Relaxed structures: TaNb2N3

Films of TaNb2N3 with (11-20) faces were cut to different thicknesses. Each has the bulk's composition, and bare surfaces. The in-plane lattice was held at the bulk's, and all atoms relaxed.

TaNb2N3 (P-6m2), relaxed in PBEsol:
{"group": "P-6m2", "cell": {"a": 2.931, "c": 8.588}, "sites": [["N", "1c", "1/3", "2/3", 0], ["N", "2h", "1/3", "2/3", 0.3344], ["Nb", "2g", 0, 0, 0.1664], ["Ta", "1b", 0, 0, 0.5]]}

The (11-20) surface of TaNb2N3 (P-6m2), 4.4 Å film, relaxed in PBEsol:
18
Lattice="8.5875 0 0 0 5.0768 0 0 0 15.9311" pbc="T T F"
Nb 1.427 0.748 6.584
Ta 4.294 0.699 6.592
Nb 7.16 0.748 6.584
N 2.871 4.324 6.638
N 5.717 4.324 6.638
N 0 4.351 6.636
N 0 1.714 7.966
N 2.885 1.701 7.966
N 5.703 1.701 7.966
Nb 1.425 3.401 7.966
Ta 4.294 3.386 7.966
Nb 7.162 3.401 7.966
Nb 1.427 0.748 9.347
Ta 4.294 0.699 9.339
Nb 7.16 0.748 9.347
N 2.871 4.324 9.293
N 5.717 4.324 9.293
N 0 4.351 9.295

The (11-20) surface of TaNb2N3 (P-6m2), 4.4 Å film, relaxed in r2SCAN:
18
Lattice="8.6403 0 0 0 5.1045 0 0 0 15.9311" pbc="T T F"
Ta 4.32 0.672 6.581
Nb 1.432 0.759 6.572
Nb 7.209 0.759 6.572
N 2.89 4.338 6.624
N 5.751 4.338 6.624
N 0 4.384 6.624
N 0 1.746 7.966
N 2.928 1.714 7.966
N 5.713 1.714 7.966
Nb 1.434 3.425 7.966
Ta 4.32 3.417 7.966
Nb 7.207 3.425 7.966
N 2.89 4.338 9.307
N 5.751 4.338 9.307
N 0 4.384 9.307
Ta 4.32 0.672 9.35
Nb 1.432 0.759 9.359
Nb 7.209 0.759 9.359

The (11-20) surface of TaNb2N3 (P-6m2), 5.9 Å film, relaxed in PBEsol:
24
Lattice="8.5875 0 0 0 5.0768 0 0 0 17.3967" pbc="T T F"
Nb 1.433 0.738 6.597
Ta 4.294 0.714 6.613
Nb 7.154 0.738 6.597
N 2.871 4.343 6.666
N 5.717 4.343 6.666
N 0 4.359 6.66
N 0 1.698 7.932
N 2.876 1.692 7.932
N 5.711 1.692 7.932
Nb 1.427 3.384 7.938
Ta 4.294 3.376 7.931
Nb 7.161 3.384 7.938
Nb 1.427 0.846 9.458
Ta 4.294 0.837 9.465
Nb 7.161 0.846 9.458
N 0 4.236 9.464
N 2.876 4.23 9.465
N 5.711 4.23 9.465
N 0 1.821 10.737
N 2.871 1.805 10.731
N 5.717 1.805 10.731
Nb 1.433 3.276 10.8
Ta 4.294 3.253 10.784
Nb 7.154 3.276 10.8

The (11-20) surface of TaNb2N3 (P-6m2), 5.9 Å film, relaxed in r2SCAN:
24
Lattice="8.6403 0 0 0 5.1045 0 0 0 17.3967" pbc="T T F"
Nb 1.441 0.737 6.581
Ta 4.32 0.701 6.606
Nb 7.199 0.737 6.581
N 0 4.383 6.645
N 2.891 4.363 6.653
N 5.749 4.363 6.653
N 0 1.718 7.916
N 2.901 1.709 7.912
N 5.739 1.709 7.912
Nb 1.436 3.406 7.935
Ta 4.32 3.395 7.93
Nb 7.204 3.406 7.935
Ta 4.32 0.842 9.467
Nb 1.436 0.854 9.461
Nb 7.204 0.854 9.461
N 0 4.27 9.481
N 2.901 4.261 9.484
N 5.739 4.261 9.484
N 2.891 1.811 10.743
N 5.749 1.811 10.743
N 0 1.83 10.752
Nb 1.441 3.29 10.816
Ta 4.32 3.254 10.791
Nb 7.199 3.29 10.816

The (11-20) surface of TaNb2N3 (P-6m2), 7.3 Å film, relaxed in PBEsol:
30
Lattice="8.5875 0 0 0 5.0768 0 0 0 18.8622" pbc="T T F"
Nb 1.433 0.746 6.587
Ta 4.294 0.725 6.6
Nb 7.154 0.746 6.587
N 0 4.366 6.662
N 2.872 4.351 6.669
N 5.716 4.351 6.669
N 0 1.704 7.945
N 2.875 1.698 7.947
N 5.713 1.698 7.947
Nb 1.428 3.384 7.943
Ta 4.294 3.378 7.94
Nb 7.159 3.384 7.943
Nb 1.427 0.836 9.431
Ta 4.294 0.832 9.431
Nb 7.161 0.836 9.431
N 0 4.196 9.431
N 2.879 4.195 9.431
N 5.708 4.195 9.431
N 0 1.704 10.917
N 2.875 1.698 10.915
N 5.713 1.698 10.915
Nb 1.428 3.384 10.92
Ta 4.294 3.378 10.923
Nb 7.159 3.384 10.92
N 0 4.366 12.2
N 2.872 4.351 12.194
N 5.716 4.351 12.194
Nb 1.433 0.746 12.275
Ta 4.294 0.725 12.263
Nb 7.154 0.746 12.275

The (11-20) surface of TaNb2N3 (P-6m2), 7.3 Å film, relaxed in r2SCAN:
30
Lattice="8.6403 0 0 0 5.1045 0 0 0 18.8622" pbc="T T F"
Nb 1.443 0.745 6.567
Ta 4.32 0.712 6.588
Nb 7.197 0.745 6.567
N 0 4.388 6.642
N 2.893 4.37 6.652
N 5.747 4.37 6.652
N 0 1.722 7.926
N 2.899 1.713 7.927
N 5.741 1.713 7.927
Nb 1.438 3.405 7.936
Ta 4.32 3.397 7.937
Nb 7.202 3.405 7.936
Nb 1.436 0.847 9.431
Ta 4.32 0.841 9.431
Nb 7.204 0.847 9.431
N 0 4.225 9.431
N 2.903 4.221 9.431
N 5.738 4.221 9.431
N 0 1.722 10.937
N 2.899 1.713 10.935
N 5.741 1.713 10.935
Nb 1.438 3.405 10.926
Ta 4.32 3.397 10.925
Nb 7.202 3.405 10.926
N 0 4.388 12.22
N 2.893 4.37 12.21
N 5.747 4.37 12.21
Nb 1.443 0.745 12.295
Ta 4.32 0.712 12.274
Nb 7.197 0.745 12.295

The (11-20) surface of TaNb2N3 (P-6m2), 8.8 Å film, relaxed in PBEsol:
36
Lattice="8.5875 0 0 0 5.0768 0 0 0 20.3278" pbc="T T F"
Ta 4.294 0.728 6.598
Nb 1.434 0.751 6.585
Nb 7.154 0.751 6.585
N 0 4.37 6.65
N 2.873 4.356 6.661
N 5.715 4.356 6.661
Nb 1.427 3.386 7.934
Ta 4.294 3.383 7.935
Nb 7.16 3.386 7.934
N 0 1.704 7.956
N 2.875 1.7 7.959
N 5.712 1.7 7.959
Nb 1.429 0.833 9.434
Ta 4.294 0.829 9.438
Nb 7.159 0.833 9.434
N 0 4.209 9.435
N 2.874 4.208 9.437
N 5.713 4.208 9.437
N 0 1.67 10.893
N 2.874 1.669 10.891
N 5.713 1.669 10.891
Nb 1.429 3.371 10.894
Ta 4.294 3.368 10.89
Nb 7.159 3.371 10.894
Nb 1.427 0.848 12.394
Ta 4.294 0.844 12.393
Nb 7.16 0.848 12.394
N 0 4.243 12.372
N 2.875 4.239 12.368
N 5.712 4.239 12.368
N 0 1.832 13.678
N 2.873 1.817 13.667
N 5.715 1.817 13.667
Nb 1.434 3.29 13.743
Ta 4.294 3.266 13.73
Nb 7.154 3.29 13.743

The (11-20) surface of TaNb2N3 (P-6m2), 8.8 Å film, relaxed in r2SCAN:
36
Lattice="8.6403 0 0 0 5.1045 0 0 0 20.3278" pbc="T T F"
Nb 1.443 0.75 6.559
Ta 4.32 0.714 6.582
Nb 7.197 0.75 6.559
N 0 4.39 6.624
N 2.895 4.372 6.639
N 5.746 4.372 6.639
N 0 1.722 7.932
N 2.9 1.715 7.934
N 5.74 1.715 7.934
Nb 1.437 3.407 7.922
Ta 4.32 3.403 7.93
Nb 7.203 3.407 7.922
Nb 1.438 0.842 9.428
Ta 4.32 0.837 9.435
Nb 7.202 0.842 9.428
N 0 4.236 9.432
N 2.896 4.234 9.435
N 5.744 4.234 9.435
N 0 1.684 10.895
N 2.896 1.682 10.893
N 5.744 1.682 10.893
Nb 1.438 3.394 10.899
Ta 4.32 3.389 10.893
Nb 7.202 3.394 10.899
Nb 1.437 0.855 12.405
Ta 4.32 0.85 12.398
Nb 7.203 0.855 12.405
N 0 4.274 12.396
N 2.9 4.267 12.394
N 5.74 4.267 12.394
N 0 1.838 13.704
N 2.895 1.82 13.689
N 5.746 1.82 13.689
Ta 4.32 3.266 13.746
Nb 1.443 3.302 13.769
Nb 7.197 3.302 13.769
